Computed properties of B6PN5 (P31m)

B6PN5 was derived from BN (P63mc) by replacing 16.7% of the N by P in an ordered pattern.

The geometry is from PBEsol (420 eV cutoff) under symmetry constraints. Single-point runs followed with r2SCAN.

Computing times, on virtual CPUs of a shared Intel Xeon (Granite Rapids) server
Method | k-points | One run
PBEsol | 6×7×7 | 35 s on 1 CPU
r2SCAN | 6×7×7 | 41 s on 1 CPU
One run is the wall time to compute the 12-atom cell from scratch, at fixed geometry with those k-points, plus any analysis of its bands, orbitals and charges, which differs between methods.

The formation energy's elemental references include orthorhombic P.

Property | PBEsol | r2SCAN
Band gap (eV) | 3.41 | 4.00
Formation energy (eV/atom) | −0.868 | n/a
Volume per atom (Å³) | 6.78 | n/a
Mean static permittivity | 7.7 | n/a
Bulk modulus (GPa) | 319 | n/a

In PBEsol the gap is direct in this ordered cell; the valence edge is mainly N p, P p and B p; the conduction edge is mainly B p. The tight-binding model GFN1-xTB disagrees on the band gap, giving 5.41 eV.

At 0 K, PBEsol finds no imaginary vibration at the zone centre. Its PBEsol energy of mixing from BN and BP in the P63mc structure is +313 meV/atom.

The crystal is trigonal (P31m). Its primitive cell in POSCAR format:
B6PN5
1.0
0 0 4.4106
0 4.6136 0
-3.9955 2.3068 0
B P N
6 1 5
Direct
0.045 0.3333 0.6667
0.9949 0.6667 0
0.9949 0 0.3333
0.4885 0.3333 0.0436
0.4885 0.7103 0.2897
0.4885 0.9564 0.6667
0.6268 0.3333 0.6667
0.622 0.6667 0
0.622 0 0.3333
0.1263 0.3333 0.0148
0.1263 0.6815 0.3185
0.1263 0.9852 0.6667